Relaxed structures: Ba2SiSe5

One point defect at a time was put into Ba2SiSe5: Si vacancy; Si-on-Se antisite (site 1 of 4). The perfect cell has 32 atoms. Its lattice was held, and the atoms relaxed.

Ba2SiSe5 (Cm), relaxed in HSE06:
{"group": "Cm", "cell": {"a": 8.672, "b": 10.547, "c": 6.842, "beta": 127.35}, "sites": [["Ba", "4b", 0.4984, 0.2567, 0.0043], ["Se", "2a", 0.214, 0, 0.581], ["Se", "2a", 0.2619, 0.5, 0.0653], ["Se", "2a", 0.2633, 0, 0.9599], ["Se", "4b", 0.0241, 0.3097, 0.5136], ["Si", "2a", 0.0197, 0.5, 0.6583]]}

A neutral Si vacancy in Ba2SiSe5 (Cm), 32-atom cell, relaxed in HSE06 (doubtful: the cell, or its vacuum, may be too small for this result):
31
Lattice="0 -10.5472 0 -0.1701 0 10.8829 -8.5857 5.2736 -5.2828" pbc="T T T"
Ba -8.542 -2.793 -5.219
Ba -8.542 2.793 -5.219
Se -6.58 -2.031 -2.548
Se -6.58 2.031 -2.548
Se -7.914 -5.274 -2.153
Si -5.943 0 -1.817
Se -2.469 0 -0.208
Se -6.769 -5.274 -0.075
Ba -4.313 -7.872 0.06
Ba -4.313 -2.675 0.06
Ba -8.653 -2.555 0.205
Ba -8.653 2.555 0.205
Se -1.9 -5.274 0.39
Se -6.305 0 0.392
Se -2.325 -8.538 2.77
Se -2.325 -2.009 2.77
Se -6.945 -2.61 3.014
Se -6.945 2.61 3.014
Se -7.55 0 3.291
Si -1.689 0 3.549
Se -4.676 -5.274 3.913
Se -2.593 -5.274 5.006
Ba -4.464 -2.452 5.478
Se -6.851 0 5.524
Ba -4.464 2.452 5.478
Se -6.139 -5.274 5.819
Se -2.052 0 5.768
Se -2.27 -7.278 8.275
Se -2.27 -3.27 8.275
Se -3.781 0 8.61
Si -1.679 -5.274 9.043

A neutral Si vacancy in Ba2SiSe5 (Cm), 32-atom cell, relaxed in PBEsol (doubtful: the cell, or its vacuum, may be too small for this result):
31
Lattice="0 -10.348 0 -0.0135 0 10.7442 -8.5046 5.174 -5.3379" pbc="T T T"
Ba -8.483 -2.75 -5.311
Ba -8.483 2.75 -5.311
Se -6.487 -2.044 -2.663
Se -6.487 2.044 -2.663
Se -7.731 -5.174 -2.262
Si -5.856 0 -1.932
Se -6.66 -5.174 -0.114
Se -2.449 0 -0.141
Ba -4.288 -7.709 0.085
Ba -4.288 -2.639 0.085
Se -6.268 0 0.284
Se -1.905 -5.174 0.395
Se -2.228 -8.324 2.693
Se -2.228 -2.024 2.693
Se -6.668 -2.607 2.799
Se -6.668 2.607 2.799
Se -7.296 0 3.116
Si -1.601 0 3.464
Se -4.527 -5.174 3.773
Se -2.469 -5.174 4.951
Ba -0.011 -7.677 5.38
Ba -0.011 -2.671 5.38
Ba -4.31 -2.418 5.396
Se -6.668 0 5.394
Ba -4.31 2.418 5.396
Se -6.039 -5.174 5.69
Se -1.966 0 5.697
Se -2.114 -7.194 8.132
Se -2.114 -3.154 8.132
Se -3.519 0 8.467
Si -1.515 -5.174 8.895

A neutral Si vacancy in Ba2SiSe5 (Cm), 32-atom cell, relaxed in r2SCAN (doubtful: the cell, or its vacuum, may be too small for this result):
31
Lattice="0 -10.5507 0 -0.1963 0 10.8687 -8.5892 5.2753 -5.2552" pbc="T T T"
Ba -8.542 -2.809 -5.196
Ba -8.542 2.809 -5.196
Se -6.614 -2.034 -2.528
Se -6.614 2.034 -2.528
Se -7.937 -5.275 -2.163
Si -5.968 0 -1.803
Se -2.461 0 -0.23
Se -6.765 -5.275 -0.081
Ba -4.335 -7.859 0.102
Ba -4.335 -2.691 0.102
Ba -8.672 -2.543 0.217
Ba -8.672 2.543 0.217
Se -1.907 -5.275 0.422
Se -6.308 0 0.413
Se -2.358 -8.541 2.773
Se -2.358 -2.009 2.773
Se -6.939 -2.641 3.008
Se -6.939 2.641 3.008
Se -7.57 0 3.301
Si -1.712 0 3.548
Se -4.656 -5.275 3.921
Se -2.538 -5.275 4.962
Ba -4.469 -2.445 5.516
Se -6.867 0 5.54
Ba -4.469 2.445 5.516
Se -6.141 -5.275 5.843
Se -2.041 0 5.776
Se -2.326 -7.281 8.273
Se -2.326 -3.27 8.273
Se -3.835 0 8.575
Si -1.744 -5.275 9.05
